Relaxed structures: Ta3Ru2Rh2Co5

Biaxial strain was applied to Ta3Ru2Rh2Co5 in the (001) plane. Positive strain is tensile. Indices refer to the conventional cell of the ordered crystal (Pmm2). On the tetragonal axes of the simpler crystal in which Co and Ru aren't told apart, (001) is of the type {001}. The atoms and the rest of the lattice relaxed, so that the only stress is the imposed one.

Ta3Ru2Rh2Co5 (Pmm2), -3% biaxial strain in the (001) plane, relaxed in PBE (VASP):
{"group": "Pmm2", "cell": {"a": 3.651, "b": 3.657, "c": 11.613}, "sites": [["Co", "1c", 0.5, 0, 0.1643], ["Co", "1c", 0.5, 0, 0.8358], ["Co", "1d", 0.5, 0.5, 0.0004], ["Co", "1d", 0.5, 0.5, 0.3288], ["Co", "1d", 0.5, 0.5, 0.6707], ["Rh", "1b", 0, 0.5, 0.1646], ["Rh", "1c", 0.5, 0, 0.5001], ["Ru", "1b", 0, 0.5, 0.4997], ["Ru", "1b", 0, 0.5, 0.8356], ["Ta", "1a", 0, 0, 0.3287], ["Ta", "1a", 0, 0, 0.6723], ["Ta", "1a", 0, 0, 0.9991]]}

Ta3Ru2Rh2Co5 (Pmm2), -1.5% biaxial strain in the (001) plane, relaxed in PBE (VASP):
{"group": "Pmm2", "cell": {"a": 3.707, "b": 3.714, "c": 11.431}, "sites": [["Co", "1c", 0.5, 0, 0.1642], ["Co", "1c", 0.5, 0, 0.8358], ["Co", "1d", 0.5, 0.5, 0.0001], ["Co", "1d", 0.5, 0.5, 0.329], ["Co", "1d", 0.5, 0.5, 0.671], ["Rh", "1b", 0, 0.5, 0.1645], ["Rh", "1c", 0.5, 0, 0.5001], ["Ru", "1b", 0, 0.5, 0.4997], ["Ru", "1b", 0, 0.5, 0.8356], ["Ta", "1a", 0, 0, 0.3289], ["Ta", "1a", 0, 0, 0.6723], ["Ta", "1a", 0, 0, 0.9988]]}

Ta3Ru2Rh2Co5 (Pmm2), +1.5% biaxial strain in the (001) plane, relaxed in PBE (VASP):
{"group": "Pmm2", "cell": {"a": 3.82, "b": 3.827, "c": 11.072}, "sites": [["Co", "1c", 0.5, 0, 0.1641], ["Co", "1c", 0.5, 0, 0.8358], ["Co", "1d", 0.5, 0.5, 0.3296], ["Co", "1d", 0.5, 0.5, 0.6713], ["Co", "1d", 0.5, 0.5, 0.9992], ["Rh", "1b", 0, 0.5, 0.1644], ["Rh", "1c", 0.5, 0, 0.5002], ["Ru", "1b", 0, 0.5, 0.4997], ["Ru", "1b", 0, 0.5, 0.8356], ["Ta", "1a", 0, 0, 0.3297], ["Ta", "1a", 0, 0, 0.6722], ["Ta", "1a", 0, 0, 0.998]]}

Ta3Ru2Rh2Co5 (Pmm2), +3% biaxial strain in the (001) plane, relaxed in PBE (VASP):
{"group": "Pmm2", "cell": {"a": 3.877, "b": 3.883, "c": 10.894}, "sites": [["Co", "1c", 0.5, 0, 0.164], ["Co", "1c", 0.5, 0, 0.8359], ["Co", "1d", 0.5, 0.5, 0.3299], ["Co", "1d", 0.5, 0.5, 0.6714], ["Co", "1d", 0.5, 0.5, 0.9987], ["Rh", "1b", 0, 0.5, 0.1644], ["Rh", "1c", 0.5, 0, 0.5003], ["Ru", "1b", 0, 0.5, 0.4998], ["Ru", "1b", 0, 0.5, 0.8356], ["Ta", "1a", 0, 0, 0.3302], ["Ta", "1a", 0, 0, 0.6721], ["Ta", "1a", 0, 0, 0.9978]]}

Ta3Ru2Rh2Co5 (Pmm2), +3% biaxial strain in the (001) plane, other dimensions held, relaxed in PBE (VASP):
{"group": "Pmm2", "cell": {"a": 3.877, "b": 3.883, "c": 11.251}, "sites": [["Co", "1c", 0.5, 0, 0.1642], ["Co", "1c", 0.5, 0, 0.8356], ["Co", "1d", 0.5, 0.5, 0.3302], ["Co", "1d", 0.5, 0.5, 0.671], ["Co", "1d", 0.5, 0.5, 0.9989], ["Rh", "1b", 0, 0.5, 0.1646], ["Rh", "1c", 0.5, 0, 0.5003], ["Ru", "1b", 0, 0.5, 0.4996], ["Ru", "1b", 0, 0.5, 0.8355], ["Ta", "1a", 0, 0, 0.3303], ["Ta", "1a", 0, 0, 0.672], ["Ta", "1a", 0, 0, 0.9977]]}
